Bi2V2O7 (Fd-3m)

The starting structure is that of Y2V2O7 (Fd-3m), with Y replaced by Bi.

Method
VASP relaxed the atoms and the lattice in PBE+U, with PBE PAW potentials (O, V_pv, Bi), a 520 eV cutoff, Gaussian smearing of 0.05 eV, U = 3.25 eV on V d and 4×4×4 k-points along the computed cell's own vectors. r2SCAN was run once at that geometry, with no U, from the same starting spins. The spins are collinear and spin–orbit coupling is left out, so no moment has an orbital part. An atom's moment is the part within a sphere round it, so the atoms' moments needn't add up to the cell's. In a test, such moments on V to Ni lay typically 0.2 to 0.4 μB from measured ordered moments. In a test, a search of spin orders like the one below ended with antiparallel spins for three in four known antiferromagnets, and with parallel ones for seven in eight ferromagnets.

Computing times, on virtual CPUs of a shared Intel Xeon server
Method | k-points | Work | Runs | Total CPU time
PBE+U (VASP) | 4×4×4 | 1 cell of 22 atoms, relaxed | 4 | 2.2 h
r2SCAN (VASP) | 4×4×4 | 1 cell of 22 atoms, fixed geometry | 1 | 26 min
A total includes any relaxation, mostly from another method's geometry, and further runs for band edges, spin states, other properties or references, whose cells and meshes can differ.

A machine-learned potential finds that the relaxed structure, once disturbed, distorts and gains about 18 meV per atom or more. The PBE+U formation energy is against the pure elements, each relaxed by the same method but with no U on V. It includes the fitted corrections of Wang et al. (2021) that the Materials Project uses: −0.687 eV for each O and −1.700 eV for each V. In a test on known compounds, such values lay typically 0.05 eV per atom from measured enthalpies, and over 0.18 in one case of ten. It doesn't show whether the crystal is stable against other compounds.

Structure
The crystal is cubic, Fd-3m (No. 227, origin choice 1), with a = 10.350 Å. These and the sites are of the conventional cell, and the computed one has 22 atoms.

Element | Site | Position | Spin moment in PBE+U (μB) | Spin moment in r2SCAN (μB)
O | 48f | 0, 0, 0.1999 | −0.04 | −0.06
O | 8b | 0, 0, 1/2 | 0.00 | −0.01
V | 16c | 0.1250, 0.1250, 0.1250 | 1.06 | 1.10
Bi | 16d | 0.1250, 0.1250, 0.6250 | 0.02 | 0.03

Results
Property | Method and value
Net spin moment of the 22-atom cell | PBE+U gives 4.00 μB, r2SCAN gives 4.00 μB
Formation energy | PBE+U gives −2.098 eV/atom
Volume | PBE+U gives 12.60 Å³ per atom

In PBE+U the state given has parallel spins, and a gap at the computed k-points. Its spins started with sizes of 3 μB on V. The crystal was first relaxed from a start with parallel spins, and two other patterns of signs were then tried at that geometry. The first state is the one given. The nearest other had antiparallel spins that don't cancel, with a net moment of 2.00 μB for this cell, and lay 6 meV per atom of V above it. So small a difference leaves the true order open. The relaxation kept the symmetry of the atoms and their starting spins. Any distortions of under 0.02 Å were then averaged out.